Relaxed structures: TiVSi4

Films of TiVSi4 with (010) faces were cut to different thicknesses. Each has the bulk's composition, and bare surfaces. Indices refer to the conventional cell of the ordered crystal (Amm2). The in-plane lattice was held at the bulk's, and all atoms relaxed.

The (010) surface of TiVSi4 (Amm2), 8.7 Å film, relaxed in PBE:
30
Lattice="3.5691 0 0 0 13.227 0 0 0 19.964" pbc="T T F"
Si 0.001 0.66 6.316
Si 1.785 12.309 6.366
Si 1.785 3.443 6.463
Si 0.001 10.019 6.476
Ti 1.785 7.999 6.564
V 0.001 5.266 6.723
Ti 1.785 1.311 8.215
Si 0.001 3.298 8.177
Si 0.001 7.421 8.202
Si 1.785 9.998 8.202
Si 1.785 5.776 8.253
V 0.001 11.871 8.322
Si 0.001 0.793 9.982
Si 1.785 3.318 9.982
V 0.001 5.247 9.982
Ti 1.785 7.957 9.982
Si 0.001 9.939 9.982
Si 1.785 12.406 9.982
V 0.001 11.871 11.643
Ti 1.785 1.311 11.749
Si 1.785 5.776 11.711
Si 0.001 3.298 11.787
Si 0.001 7.421 11.762
Si 1.785 9.998 11.762
V 0.001 5.266 13.241
Ti 1.785 7.999 13.4
Si 1.785 3.443 13.501
Si 0.001 10.019 13.488
Si 0.001 0.66 13.648
Si 1.785 12.309 13.598
